Relaxed structures: Mg3Si2GeP6

In Mg3Si2GeP6, a fraction x of the Mg atoms was replaced by Zn. Every composition used one cell of 12 atoms with 3 of these sites, and the atoms and the lattice relaxed.

MgZn2Si2GeP6 (Cm), relaxed in PBEsol (VASP):
{"group": "Cm", "cell": {"a": 6.618, "b": 11.429, "c": 6.337, "beta": 90.1}, "sites": [["Ge", "2a", 0.1612, 0.5, 0.4724], ["Mg", "2a", 0.0057, 0, 0.016], ["P", "2a", 0.0113, 0, 0.6117], ["P", "2a", 0.152, 0.5, 0.1153], ["P", "4b", 0.1751, 0.1761, 0.1344], ["P", "4b", 0.4937, 0.1725, 0.6305], ["Si", "4b", 0.1688, 0.1689, 0.4769], ["Zn", "4b", 0.4973, 0.1677, 0.0104]]}

Zn3Si2GeP6 (P31m), relaxed in PBEsol (VASP):
{"group": "P31m", "cell": {"a": 6.531, "c": 6.24}, "sites": [["Ge", "1a", 0, 0, 0.474], ["P", "1a", 0, 0, 0.1092], ["P", "2b", "1/3", "2/3", 0.1269], ["P", "3c", 0, 0.6553, 0.6289], ["Si", "2b", "1/3", "2/3", 0.4777], ["Zn", "3c", 0, 0.6638, 0.0136]]}
